Relaxed structures: In2GaPAs2

One point defect at a time was put into In2GaPAs2: Ga vacancy (next to 4 As); In-on-Ga antisite (next to 3 As and 1 P). The perfect cell has 24 atoms. Its lattice was held, and the atoms relaxed.

In2GaPAs2 (P1), relaxed in PBE (VASP):
24
Lattice="0 8.4401 0 2.4376 4.2201 -6.9006 -10.9537 2.11 0.0056" pbc="T T T"
As 2.402 4.22 -6.814
As -4.827 8.441 -6.764
As 2.402 8.44 -6.814
As -4.827 12.661 -6.764
Ga -4.835 4.22 -4.28
Ga -8.475 6.33 -4.318
In -1.278 6.33 -4.327
Ga -4.835 8.44 -4.28
Ga -8.475 10.55 -4.318
In -1.278 10.55 -4.327
P -2.549 4.22 -3.477
As -6.063 6.33 -3.547
As -9.644 8.44 -3.51
P -2.549 8.44 -3.477
As -6.063 10.55 -3.547
As -9.644 12.66 -3.51
In -6.05 2.111 -0.876
In -2.498 4.22 -0.887
In -6.05 6.331 -0.876
In -2.498 8.44 -0.887
In -9.71 4.22 -0.841
In -9.71 8.44 -0.841
P -3.657 2.11 -0.002
P -3.657 6.33 -0.002

A neutral Ga vacancy (next to 4 As) in In2GaPAs2 (P1), 24-atom cell, spin-polarized, relaxed in PBE (VASP):
23
Lattice="0 8.4401 0 2.4376 4.2201 -6.9006 -10.9537 2.11 0.0056" pbc="T T T"
As -4.838 8.45 -6.784
As -8.512 10.551 -6.832
As -4.848 12.644 -6.794
As -8.562 6.329 -6.379
Ga -4.824 4.265 -4.29
In -1.238 6.356 -4.318
Ga -4.833 8.4 -4.274
Ga -8.508 10.549 -4.324
In -1.261 10.531 -4.331
As -6.174 6.326 -3.667
As -6.054 10.554 -3.589
P -2.528 4.227 -3.492
As -9.608 8.422 -3.543
As -9.622 12.668 -3.544
P -2.545 8.439 -3.443
In -6.056 6.331 -1.003
In -6.045 2.103 -0.913
In -2.485 4.223 -0.892
In -9.768 4.105 -0.843
In -2.395 8.441 -0.83
In -9.775 8.554 -0.847
P -3.651 2.107 -0.004
P -3.668 6.338 -0.018

A neutral In-on-Ga antisite (next to 3 As and 1 P) in In2GaPAs2 (P1), 24-atom cell, relaxed in PBE (VASP):
24
Lattice="0 8.4401 0 2.4376 4.2201 -6.9006 -10.9537 2.11 0.0056" pbc="T T T"
As -4.843 12.659 -6.877
As 2.394 4.223 -6.818
As -4.826 8.438 -6.764
As -8.53 10.548 -6.788
In -4.837 4.221 -4.266
Ga -8.511 6.349 -4.323
In -1.276 6.35 -4.337
Ga -4.838 8.441 -4.28
Ga -8.483 10.533 -4.308
In -1.239 10.531 -4.324
As -6.129 6.421 -3.522
P -2.557 8.444 -3.479
As -9.677 8.451 -3.528
As -6.114 10.459 -3.516
As -9.619 12.651 -3.506
P -2.408 4.215 -3.427
In -6.047 2.115 -0.875
In -2.467 4.219 -0.855
In -6.046 6.323 -0.876
In -9.741 8.443 -0.87
In -2.504 8.44 -0.891
In -9.708 4.218 -0.841
P -3.659 2.113 -0.007
P -3.654 6.327 -0.001
